Relaxed structures: K2SnBr6

A uniaxial stress strained K2SnBr6 along [100]. Positive strain is tensile. Indices refer to the conventional cell of the ordered crystal (P4/mnc). The atoms and the rest of the lattice relaxed, so that the only stress is the imposed one.

K2SnBr6 (P4/mnc), unstable to distortion according to a learned potential, relaxed in PBE (VASP):
{"group": "P4/mnc", "cell": {"a": 7.551, "c": 11.211}, "sites": [["Br", "4e", 0, 0, 0.2373], ["Br", "8h", 0.1891, 0.7042, 0], ["K", "4d", 0, 0.5, 0.25], ["Sn", "2a", 0, 0, 0]]}

K2SnBr6 (P4/mnc), -1% uniaxial strain along [100], relaxed in PBE (VASP):
{"group": "Pnnm", "cell": {"a": 7.475, "b": 7.559, "c": 11.259}, "sites": [["Br", "4e", 0, 0, 0.2365], ["Br", "4g", 0.1905, 0.7043, 0], ["Br", "4g", 0.2019, 0.6889, 0.5], ["K", "4f", 0, 0.5, 0.2491], ["Sn", "2a", 0, 0, 0]]}

K2SnBr6 (P4/mnc), +1% uniaxial strain along [100], relaxed in PBE (VASP):
{"group": "Pnnm", "cell": {"a": 7.543, "b": 7.626, "c": 11.163}, "sites": [["Br", "4e", 0, 0, 0.2381], ["Br", "4g", 0.1892, 0.2934, 0], ["Br", "4g", 0.2042, 0.3124, 0.5], ["K", "4f", 0, 0.5, 0.2492], ["Sn", "2a", 0, 0, 0]]}

K2SnBr6 (P4/mnc), +2% uniaxial strain along [100], relaxed in PBE (VASP):
{"group": "Pnnm", "cell": {"a": 7.535, "b": 7.702, "c": 11.117}, "sites": [["Br", "4e", 0, 0, 0.2388], ["Br", "4g", 0.1892, 0.2912, 0], ["Br", "4g", 0.2039, 0.3141, 0.5], ["K", "4f", 0, 0.5, 0.2483], ["Sn", "2a", 0, 0, 0]]}

K2SnBr6 (P4/mnc), +2% uniaxial strain along [100], other dimensions held, relaxed in PBE (VASP):
{"group": "Pnnm", "cell": {"a": 7.551, "b": 7.702, "c": 11.211}, "sites": [["Br", "4e", 0, 0, 0.2372], ["Br", "4g", 0.1876, 0.2919, 0], ["Br", "4g", 0.2036, 0.3153, 0.5], ["K", "4f", 0, 0.5, 0.2485], ["Sn", "2a", 0, 0, 0]]}
